Trigonal BaSrAl4O8 from first principles

The starting structure is a calculated one from the Open Quantum Materials Database.

HSE06: hybrid DFT (our DFT code), gave the structure
r2SCAN: meta-GGA DFT (our DFT code), relaxed for itself
MACE-MPA-0: machine-learned potential, relaxed for itself

Computing times, on virtual CPUs of a shared AMD EPYC server
Method | k-points | One run
HSE06 (our DFT code) | 5×5×3 | 40 s on 2 CPUs
HSE06 (VASP) | 3×3×2 | not given
r2SCAN (our DFT code) | 5×5×3 | 25 s on 1 CPU
r2SCAN+D3(BJ)-ATM (our DFT code) | 5×5×3 | 14 s on 1 CPU
RS-DDH (VASP) | 3×3×2 | not given
HSE06+BSE (VASP) | 5×5×3 | not given
MACE-MPA-0 | n/a | under 1 s on 1 CPU
One run is the wall time to compute the 14-atom cell from scratch, at fixed geometry with those k-points, plus any analysis of its bands, orbitals and charges, which differs between methods. One run of RS-DDH (VASP) leaves out the run for its permittivity. Semilocal runs correct the energies, forces and stresses of HSE06 (VASP) for a coarse k-mesh, and a single run's time leaves them out. The time of a method with +BSE in its name includes its semilocal bands and screening, but not the run whose gap it borrows.

The crystal is trigonal (P-31m). Its primitive cell in extended XYZ format, in Å:
14
Lattice="5.2658 0 0 -2.6329 4.5603 0 0 0 7.9219" pbc="T T T"
O 0 3.04 0
O 2.633 1.52 0
O 1.91 0 2.268
O 3.356 0 5.654
O -0.955 1.654 2.268
O -1.678 2.906 5.654
O 1.678 2.906 2.268
O 0.955 1.654 5.654
Al 0 3.04 1.746
Al 2.633 1.52 6.176
Al 0 3.04 6.176
Al 2.633 1.52 1.746
Sr 0 0 3.961
Ba 0 0 0

Sr has 6 O at 2.55 Å; Al has 4 O at 1.75 to 1.76 Å.

Property | Method and value
Band gap (eV) | HSE06 gives 6.20, r2SCAN gives 5.22
Formation energy (eV/atom) | HSE06 gives −3.167, r2SCAN gives −3.331, MACE-MPA-0 gives −3.205
Volume per atom (Å³) | HSE06 gives 13.59, r2SCAN gives 13.58, MACE-MPA-0 gives 14.05
Bulk modulus (GPa) | MACE-MPA-0 gives 94
Harmonic-mean electron mass (m_e) | r2SCAN gives 0.412
Harmonic-mean hole mass (m_e) | r2SCAN gives 2.36

In HSE06 the gap is direct; the valence edge is mainly O p; the conduction edge is mainly O s and Al s. Excitons were added by the Bethe-Salpeter equation (HSE06+BSE, in VASP), on PBEsol bands moved rigidly to the gap of HSE06. The equation's k-mesh and limited bands can put its refractive index 5% off, or 10% near the absorption edge. HSE06's gap is often 1 to 3 eV too narrow in a wide-gap crystal, and about 1 eV in a thin film, which puts the excitons too low by as much, and an index up to 15% too high. In HSE06+BSE, the mean refractive index at 589 nm is 1.81.

At 0 K, PBEsol in our DFT code finds no imaginary vibration at the zone centre.